Relaxed structures: PtFe

In PtFe, every Fe atom was replaced by Al, Ti or Hf. Each began in the structure of PtFe, and the atoms and the lattice relaxed within its symmetry.

PtFe (P4/mmm), spin-polarized, unstable to distortion according to a learned potential, relaxed in PBEsol (GPAW):
{"group": "P4/mmm", "cell": {"a": 3.183, "c": 2.701}, "sites": [["Fe", "1a", 0, 0, 0], ["Pt", "1d", 0.5, 0.5, 0.5]]}

PtAl (P4/mmm), relaxed in PBEsol (GPAW):
{"group": "P4/mmm", "cell": {"a": 3.194, "c": 2.823}, "sites": [["Al", "1a", 0, 0, 0], ["Pt", "1d", 0.5, 0.5, 0.5]]}

PtTi (P4/mmm), unstable to distortion according to a learned potential, relaxed in PBEsol (GPAW):
{"group": "P4/mmm", "cell": {"a": 3.348, "c": 2.745}, "sites": [["Pt", "1d", 0.5, 0.5, 0.5], ["Ti", "1a", 0, 0, 0]]}

PtTi (P4/mmm), held on the lattice of PtFe, relaxed in PBEsol (GPAW):
{"group": "P4/mmm", "cell": {"a": 3.183, "c": 2.7}, "sites": [["Pt", "1d", 0.5, 0.5, 0.5], ["Ti", "1a", 0, 0, 0]]}
